Magnetic moments of MgY2VO6 (P21/c)

The starting structure is that of Y2MnNiO6 (P21/c), with Mn replaced by V, and Ni replaced by Mg.

VASP relaxed the atoms and the lattice in PBE+U, with PBE PAW potentials (O, Mg, V_pv, Y_sv), a 520 eV cutoff, Gaussian smearing of 0.05 eV, U = 3.25 eV on V d and 5×4×3 k-points along the computed cell's own vectors. r2SCAN was run once at that geometry, with no U, from the same starting spins. The spins are collinear and spin–orbit coupling is left out, so no moment has an orbital part. An atom's moment is the part within a sphere round it, so the atoms' moments needn't add up to the cell's. In a test, such moments on V to Ni lay typically 0.2 to 0.4 μB from measured ordered moments. In a test, a search of spin orders like the one below ended with antiparallel spins for three in four known antiferromagnets, and with parallel ones for seven in eight ferromagnets.

Computing times, on virtual CPUs of a shared server
Method | k-points | Work | Runs | Total CPU time
PBE+U (VASP) | 5×4×3 | 1 cell of 20 atoms, relaxed | 3 | 2.3 h
r2SCAN (VASP) | 5×4×3 | 1 cell of 20 atoms, fixed geometry | 1 | 67 min
A total includes any relaxation, mostly from another method's geometry, and further runs for band edges, spin states, other properties or references, whose cells and meshes can differ.

The PBE+U formation energy is against the pure elements, each relaxed by the same method but with no U on V. It includes the fitted corrections of Wang et al. (2021) that the Materials Project uses: −0.687 eV for each O and −1.700 eV for each V. In a test on known compounds, such values lay typically 0.05 eV per atom from measured enthalpies, and over 0.18 in one case of ten. It doesn't show whether the crystal is stable against other compounds.

The crystal is monoclinic (P21/c). Its 20-atom cell in POSCAR format:
MgY2VO6
1.0
5.2909 0 -0.0398
0 5.622 0
-5.294 0 7.7533
O Mg V Y
12 2 2 4
Direct
0.1529 0.6833 0.4464
0.8471 0.1833 0.0536
0.8471 0.3167 0.5536
0.1529 0.8167 0.9464
0.7491 0.7006 0.0624
0.2509 0.2006 0.4376
0.2509 0.2994 0.9376
0.7491 0.7994 0.5624
0.37 0.9552 0.7557
0.63 0.4552 0.7443
0.63 0.0448 0.2443
0.37 0.5448 0.2557
0 0.5 0
0 0 0.5
0.5 0.5 0.5
0.5 0 0
0.2349 0.9319 0.2505
0.7651 0.4319 0.2495
0.7651 0.0681 0.7495
0.2349 0.5681 0.7505

Spin moments in μB, in the same order of atoms:
PBE+U: −0.03 −0.03 −0.03 −0.03 0.00 0.00 0.00 0.00 0.00 0.00 0.00 0.00 0.00 0.00 0.99 0.99 0.00 0.00 0.00 0.00
r2SCAN: −0.03 −0.03 −0.03 −0.03 0.01 0.01 0.01 0.01 0.01 0.01 0.01 0.01 0.00 0.00 0.97 0.97 0.00 0.00 0.00 0.00

Net spin moment of the 20-atom cell: PBE+U gives 2.00 μB, r2SCAN gives 2.00 μB
Formation energy: PBE+U gives −3.407 eV/atom
Volume: PBE+U gives 11.47 Å³ per atom

In PBE+U the state given has parallel spins, and a gap at the computed k-points. Its spins started with sizes of 3 μB on V. The crystal was first relaxed from a start with parallel spins, and one other pattern of signs was then tried at that geometry. The first state is the one given. The other had antiparallel spins that cancel, and lay within 1 meV per atom of V of it, above or below. So small a difference leaves the true order open. The relaxation kept the symmetry of the atoms and their starting spins. Any distortions of under 0.02 Å were then averaged out.